Relaxed structures: Eu3GaO

A uniaxial stress strained Eu3GaO along [111]. Positive strain is tensile. Indices refer to the conventional cell of the ordered crystal (Pm-3m). The atoms and the rest of the lattice relaxed, so that the only stress is the imposed one.

Eu3GaO (Pm-3m), -1.5% uniaxial strain along [111], spin-polarized, relaxed in PBE (VASP):
{"group": "R-3m", "cell": {"a": 7.03, "c": 8.447}, "sites": [["Eu", "9e", 0, 0.5, 0], ["Ga", "3a", 0, 0, 0], ["O", "3b", 0, 0, 0.5]]}

Eu3GaO (Pm-3m), +1.5% uniaxial strain along [111], spin-polarized, relaxed in PBE (VASP):
{"group": "R-3m", "cell": {"a": 6.976, "c": 8.704}, "sites": [["Eu", "9e", 0, 0.5, 0], ["Ga", "3a", 0, 0, 0], ["O", "3b", 0, 0, 0.5]]}

Eu3GaO (Pm-3m), +3% uniaxial strain along [111], spin-polarized, relaxed in PBE (VASP):
{"group": "R-3m", "cell": {"a": 6.949, "c": 8.832}, "sites": [["Eu", "9e", 0, 0.5, 0], ["Ga", "3a", 0, 0, 0], ["O", "3b", 0, 0, 0.5]]}

Eu3GaO (Pm-3m), +3% uniaxial strain along [111], other dimensions held, spin-polarized, relaxed in PBE (VASP):
{"group": "R-3m", "cell": {"a": 7.002, "c": 8.832}, "sites": [["Eu", "9e", 0, 0.5, 0], ["Ga", "3a", 0, 0, 0], ["O", "3b", 0, 0, 0.5]]}
